Relaxed structures: Nb3W4

One point defect at a time was put into Nb3W4: W-on-Nb antisite (next to 4 Nb and 4 W); Nb-on-W antisite (next to 4 Nb and 4 W). The perfect cell has 28 atoms. Its lattice was held, and the atoms relaxed.

A neutral W-on-Nb antisite (next to 4 Nb and 4 W) in Nb3W4 (R-3m), 28-atom cell, relaxed in r2SCAN (VASP):
{"group": "R3m", "cell": {"a": 9.091, "c": 19.53}, "sites": [["Nb", "3a", 0, 0, 0.1438], ["Nb", "3a", 0, 0, 0.9996], ["Nb", "9b", 0, 0.5, 0.8566], ["Nb", "9b", 0.1667, 0.3334, 0.3331], ["Nb", "9b", 0.1675, 0.335, 0.4768], ["W", "3a", 0, 0, 0.2862], ["W", "3a", 0, 0, 0.4272], ["W", "3a", 0, 0, 0.5722], ["W", "3a", 0, 0, 0.7149], ["W", "3a", 0, 0, 0.8568], ["W", "9b", 0.0005, 0.5002, 0.4275], ["W", "9b", 0.0026, 0.5013, 0.5724], ["W", "9b", 0.1667, 0.3333, 0.0474], ["W", "9b", 0.1668, 0.3336, 0.6194]]}

A neutral W-on-Nb antisite (next to 4 Nb and 4 W) in Nb3W4 (R-3m), 28-atom cell, relaxed in PBEsol (VASP):
{"group": "R3m", "cell": {"a": 9.035, "c": 19.383}, "sites": [["Nb", "3a", 0, 0, 0.1437], ["Nb", "3a", 0, 0, 0.9997], ["Nb", "9b", 0, 0.5, 0.8567], ["Nb", "9b", 0.1667, 0.3334, 0.3331], ["Nb", "9b", 0.1674, 0.3348, 0.4767], ["W", "3a", 0, 0, 0.2862], ["W", "3a", 0, 0, 0.4274], ["W", "3a", 0, 0, 0.5721], ["W", "3a", 0, 0, 0.7147], ["W", "3a", 0, 0, 0.8569], ["W", "9b", 0, 0.5, 0.714], ["W", "9b", 0.0005, 0.5002, 0.4277], ["W", "9b", 0.0023, 0.5011, 0.5722], ["W", "9b", 0.1668, 0.3336, 0.6194]]}

A neutral Nb-on-W antisite (next to 4 Nb and 4 W) in Nb3W4 (R-3m), 28-atom cell, relaxed in r2SCAN (VASP):
{"group": "R3m", "cell": {"a": 9.091, "c": 19.53}, "sites": [["Nb", "3a", 0, 0, 0.0004], ["Nb", "3a", 0, 0, 0.1426], ["Nb", "3a", 0, 0, 0.2861], ["Nb", "3a", 0, 0, 0.8567], ["Nb", "9b", 0, 0.5, 0.1432], ["Nb", "9b", 0.1667, 0.3333, 0.1899], ["Nb", "9b", 0.1674, 0.3349, 0.3335], ["W", "3a", 0, 0, 0.4284], ["W", "3a", 0, 0, 0.5724], ["W", "3a", 0, 0, 0.7138], ["W", "9b", 0.0001, 0.5001, 0.2861], ["W", "9b", 0.0003, 0.5001, 0.7141], ["W", "9b", 0.003, 0.5015, 0.5724], ["W", "9b", 0.1668, 0.3335, 0.7607]]}

A neutral Nb-on-W antisite (next to 4 Nb and 4 W) in Nb3W4 (R-3m), 28-atom cell, relaxed in PBEsol (VASP):
{"group": "R3m", "cell": {"a": 9.035, "c": 19.383}, "sites": [["Nb", "3a", 0, 0, 0.0004], ["Nb", "3a", 0, 0, 0.1427], ["Nb", "3a", 0, 0, 0.2861], ["Nb", "3a", 0, 0, 0.8568], ["Nb", "9b", 0.1667, 0.3334, 0.4765], ["Nb", "9b", 0.1667, 0.3335, 0.19], ["Nb", "9b", 0.1673, 0.3347, 0.3335], ["W", "3a", 0, 0, 0.4283], ["W", "3a", 0, 0, 0.5723], ["W", "3a", 0, 0, 0.7138], ["W", "9b", 0.0001, 0.5001, 0.286], ["W", "9b", 0.0003, 0.5002, 0.7141], ["W", "9b", 0.0027, 0.5014, 0.5723], ["W", "9b", 0.1667, 0.3334, 0.7609]]}
